Relaxed structures: NaCrSe2

One point defect at a time was put into NaCrSe2: Na vacancy; Cr vacancy. The perfect cell has 28 atoms. Its lattice was held, and the atoms relaxed.

A neutral Na vacancy in NaCrSe2 (R-3m), 28-atom cell, spin-polarized, relaxed in PBEsol:
{"group": "R-3", "cell": {"a": 9.833, "c": 20.225}, "sites": [["Cr", "3b", 0, 0, 0.5], ["Cr", "18f", 0.0448, 0.2372, 0.1661], ["Na", "18f", 0.0543, 0.2468, 0.6667], ["Se", "6c", 0, 0, 0.233], ["Se", "18f", 0.047, 0.2367, 0.899], ["Se", "18f", 0.0494, 0.2382, 0.4338]]}

A neutral Cr vacancy in NaCrSe2 (R-3m), 28-atom cell, spin-polarized, relaxed in PBEsol:
{"group": "R-3", "cell": {"a": 9.833, "c": 20.225}, "sites": [["Cr", "18f", 0.0508, 0.2449, 0.6662], ["Na", "3b", 0, 0, 0.5], ["Na", "18f", 0.0531, 0.2332, 0.1641], ["Se", "6c", 0, 0, 0.2703], ["Se", "18f", 0.0452, 0.2371, 0.3993], ["Se", "18f", 0.0537, 0.2564, 0.9322]]}
